Relaxed structures: Ta7NbN4

One point defect at a time was put into Ta7NbN4: Ta vacancy (site 1 of 7); Ta vacancy (site 2 of 7); Ta vacancy (site 5 of 7). The perfect cell has 48 atoms. Its lattice was held, and the atoms relaxed.

Ta7NbN4 (P3m1), relaxed in r2SCAN:
{"group": "P3m1", "cell": {"a": 3.085, "c": 19.505}, "sites": [["N", "1b", "1/3", "2/3", 0.0016], ["N", "1b", "1/3", "2/3", 0.2501], ["N", "1b", "1/3", "2/3", 0.4998], ["N", "1b", "1/3", "2/3", 0.7493], ["Nb", "1a", 0, 0, 0.9368], ["Ta", "1a", 0, 0, 0.1861], ["Ta", "1a", 0, 0, 0.4359], ["Ta", "1a", 0, 0, 0.6858], ["Ta", "1c", "2/3", "1/3", 0.0641], ["Ta", "1c", "2/3", "1/3", 0.314], ["Ta", "1c", "2/3", "1/3", 0.5637], ["Ta", "1c", "2/3", "1/3", 0.813]]}

Ta7NbN4 (P3m1), relaxed in PBEsol:
{"group": "P3m1", "cell": {"a": 3.088, "c": 19.235}, "sites": [["N", "1b", "1/3", "2/3", 0.0011], ["N", "1b", "1/3", "2/3", 0.25], ["N", "1b", "1/3", "2/3", 0.4998], ["N", "1b", "1/3", "2/3", 0.7495], ["Nb", "1a", 0, 0, 0.9377], ["Ta", "1a", 0, 0, 0.1869], ["Ta", "1a", 0, 0, 0.4368], ["Ta", "1a", 0, 0, 0.6867], ["Ta", "1c", "2/3", "1/3", 0.0631], ["Ta", "1c", "2/3", "1/3", 0.313], ["Ta", "1c", "2/3", "1/3", 0.5629], ["Ta", "1c", "2/3", "1/3", 0.8125]]}

A neutral Ta vacancy (site 1 of 7) in Ta7NbN4 (P3m1), 48-atom cell, relaxed in r2SCAN:
{"group": "P3m1", "cell": {"a": 6.17, "c": 19.505}, "sites": [["N", "1c", "2/3", "1/3", 0.004], ["N", "1c", "2/3", "1/3", 0.2486], ["N", "1c", "2/3", "1/3", 0.4992], ["N", "1c", "2/3", "1/3", 0.7496], ["N", "3d", 0.1658, 0.3316, 0.4991], ["N", "3d", 0.1678, 0.3356, 0.7496], ["N", "3d", 0.1687, 0.3375, 0.0016], ["N", "3d", 0.1703, 0.3405, 0.2499], ["Nb", "1a", 0, 0, 0.9366], ["Nb", "3d", 0.5006, 0.0012, 0.9377], ["Ta", "1a", 0, 0, 0.4347], ["Ta", "1a", 0, 0, 0.6861], ["Ta", "1b", "1/3", "2/3", 0.0671], ["Ta", "1b", "1/3", "2/3", 0.3175], ["Ta", "1b", "1/3", "2/3", 0.5624], ["Ta", "1b", "1/3", "2/3", 0.8147], ["Ta", "3d", 0.0001, 0.5, 0.6854], ["Ta", "3d", 0.0034, 0.5017, 0.1868], ["Ta", "3d", 0.3291, 0.1645, 0.3107], ["Ta", "3d", 0.3311, 0.1656, 0.0641], ["Ta", "3d", 0.3329, 0.1665, 0.5639], ["Ta", "3d", 0.3332, 0.1666, 0.8136], ["Ta", "3d", 0.5005, 0.0009, 0.4351]]}

A neutral Ta vacancy (site 1 of 7) in Ta7NbN4 (P3m1), 48-atom cell, relaxed in PBEsol:
{"group": "P3m1", "cell": {"a": 6.176, "c": 19.235}, "sites": [["N", "1c", "2/3", "1/3", 0.0039], ["N", "1c", "2/3", "1/3", 0.2487], ["N", "1c", "2/3", "1/3", 0.4995], ["N", "1c", "2/3", "1/3", 0.7497], ["N", "3d", 0.166, 0.3319, 0.4993], ["N", "3d", 0.1679, 0.3358, 0.7498], ["N", "3d", 0.1687, 0.3374, 0.0011], ["N", "3d", 0.169, 0.338, 0.2492], ["Nb", "1a", 0, 0, 0.9376], ["Nb", "3d", 0.5007, 0.0015, 0.9385], ["Ta", "1a", 0, 0, 0.4359], ["Ta", "1a", 0, 0, 0.6873], ["Ta", "1b", "1/3", "2/3", 0.066], ["Ta", "1b", "1/3", "2/3", 0.3168], ["Ta", "1b", "1/3", "2/3", 0.5619], ["Ta", "1b", "1/3", "2/3", 0.8138], ["Ta", "3d", 0.0001, 0.5, 0.6865], ["Ta", "3d", 0.0042, 0.5021, 0.1877], ["Ta", "3d", 0.3287, 0.1644, 0.3103], ["Ta", "3d", 0.3315, 0.1657, 0.0628], ["Ta", "3d", 0.3329, 0.1665, 0.5631], ["Ta", "3d", 0.333, 0.1665, 0.8127], ["Ta", "3d", 0.5003, 0.0006, 0.4363]]}

A neutral Ta vacancy (site 2 of 7) in Ta7NbN4 (P3m1), 48-atom cell, relaxed in r2SCAN:
{"group": "P3m1", "cell": {"a": 6.17, "c": 19.505}, "sites": [["N", "1b", "1/3", "2/3", 0.0031], ["N", "1b", "1/3", "2/3", 0.248], ["N", "1b", "1/3", "2/3", 0.4995], ["N", "1b", "1/3", "2/3", 0.7499], ["N", "3d", 0.3315, 0.1658, 0.7499], ["N", "3d", 0.3349, 0.1675, 0.4994], ["N", "3d", 0.3383, 0.1692, 0.2502], ["N", "3d", 0.3416, 0.1708, 0.0019], ["Nb", "1c", "2/3", "1/3", 0.9328], ["Nb", "3d", 0.1646, 0.3292, 0.9399], ["Ta", "1a", 0, 0, 0.3139], ["Ta", "1a", 0, 0, 0.5636], ["Ta", "1a", 0, 0, 0.8144], ["Ta", "1c", "2/3", "1/3", 0.1831], ["Ta", "1c", "2/3", "1/3", 0.4344], ["Ta", "1c", "2/3", "1/3", 0.6869], ["Ta", "3d", 0.0008, 0.5004, 0.8137], ["Ta", "3d", 0.0013, 0.5006, 0.3131], ["Ta", "3d", 0.1656, 0.3311, 0.1863], ["Ta", "3d", 0.1665, 0.3331, 0.6857], ["Ta", "3d", 0.1666, 0.3333, 0.4351], ["Ta", "3d", 0.5001, 0.0001, 0.5642], ["Ta", "3d", 0.502, 0.0041, 0.0631]]}

A neutral Ta vacancy (site 2 of 7) in Ta7NbN4 (P3m1), 48-atom cell, relaxed in PBEsol:
{"group": "P3m1", "cell": {"a": 6.176, "c": 19.235}, "sites": [["N", "1b", "1/3", "2/3", 0.0025], ["N", "1b", "1/3", "2/3", 0.2476], ["N", "1b", "1/3", "2/3", 0.4996], ["N", "1b", "1/3", "2/3", 0.7498], ["N", "3d", 0.3317, 0.1659, 0.75], ["N", "3d", 0.3355, 0.1677, 0.4995], ["N", "3d", 0.3381, 0.169, 0.2501], ["N", "3d", 0.3389, 0.1694, 0.0021], ["Nb", "1c", "2/3", "1/3", 0.9336], ["Nb", "3d", 0.1644, 0.3288, 0.9404], ["Ta", "1a", 0, 0, 0.313], ["Ta", "1a", 0, 0, 0.5622], ["Ta", "1a", 0, 0, 0.8134], ["Ta", "1c", "2/3", "1/3", 0.184], ["Ta", "1c", "2/3", "1/3", 0.4356], ["Ta", "1c", "2/3", "1/3", 0.6875], ["Ta", "3d", 0.0005, 0.5002, 0.8128], ["Ta", "3d", 0.0015, 0.5007, 0.3123], ["Ta", "3d", 0.1657, 0.3315, 0.1875], ["Ta", "3d", 0.1665, 0.333, 0.6864], ["Ta", "3d", 0.1665, 0.3331, 0.4365], ["Ta", "3d", 0.5, 0.0001, 0.563], ["Ta", "3d", 0.5024, 0.0047, 0.0621]]}

A neutral Ta vacancy (site 5 of 7) in Ta7NbN4 (P3m1), 48-atom cell, relaxed in r2SCAN:
{"group": "P3m1", "cell": {"a": 6.17, "c": 19.505}, "sites": [["N", "1c", "2/3", "1/3", 0.0012], ["N", "1c", "2/3", "1/3", 0.2503], ["N", "1c", "2/3", "1/3", 0.5017], ["N", "1c", "2/3", "1/3", 0.7478], ["N", "3d", 0.166, 0.3319, 0.001], ["N", "3d", 0.1674, 0.3348, 0.2504], ["N", "3d", 0.169, 0.338, 0.4997], ["N", "3d", 0.1703, 0.3405, 0.7491], ["Nb", "1a", 0, 0, 0.9355], ["Nb", "3d", 0.5005, 0.001, 0.9361], ["Ta", "1a", 0, 0, 0.1862], ["Ta", "1a", 0, 0, 0.4361], ["Ta", "1b", "1/3", "2/3", 0.0631], ["Ta", "1b", "1/3", "2/3", 0.3154], ["Ta", "1b", "1/3", "2/3", 0.5666], ["Ta", "1b", "1/3", "2/3", 0.8169], ["Ta", "3d", 0.0001, 0.5001, 0.1857], ["Ta", "3d", 0.0033, 0.5016, 0.6863], ["Ta", "3d", 0.3287, 0.1644, 0.8097], ["Ta", "3d", 0.3313, 0.1657, 0.5638], ["Ta", "3d", 0.333, 0.1665, 0.0642], ["Ta", "3d", 0.3333, 0.1667, 0.3147], ["Ta", "3d", 0.5005, 0.0011, 0.4368]]}

A neutral Ta vacancy (site 5 of 7) in Ta7NbN4 (P3m1), 48-atom cell, relaxed in PBEsol:
{"group": "P3m1", "cell": {"a": 6.176, "c": 19.235}, "sites": [["N", "1c", "2/3", "1/3", 0.001], ["N", "1c", "2/3", "1/3", 0.2501], ["N", "1c", "2/3", "1/3", 0.5022], ["N", "1c", "2/3", "1/3", 0.7482], ["N", "3d", 0.1661, 0.3321, 0.0006], ["N", "3d", 0.1677, 0.3355, 0.2503], ["N", "3d", 0.1689, 0.3378, 0.4998], ["N", "3d", 0.169, 0.3381, 0.7486], ["Nb", "1a", 0, 0, 0.9369], ["Nb", "3d", 0.5003, 0.0006, 0.9374], ["Ta", "1a", 0, 0, 0.1875], ["Ta", "1a", 0, 0, 0.4369], ["Ta", "1b", "1/3", "2/3", 0.0624], ["Ta", "1b", "1/3", "2/3", 0.3141], ["Ta", "1b", "1/3", "2/3", 0.5658], ["Ta", "1b", "1/3", "2/3", 0.8165], ["Ta", "3d", 0, 0.5, 0.1867], ["Ta", "3d", 0.0043, 0.5021, 0.6874], ["Ta", "3d", 0.3284, 0.1642, 0.8096], ["Ta", "3d", 0.3318, 0.1659, 0.5625], ["Ta", "3d", 0.3329, 0.1665, 0.0634], ["Ta", "3d", 0.3331, 0.1666, 0.3133], ["Ta", "3d", 0.5007, 0.0014, 0.4376]]}
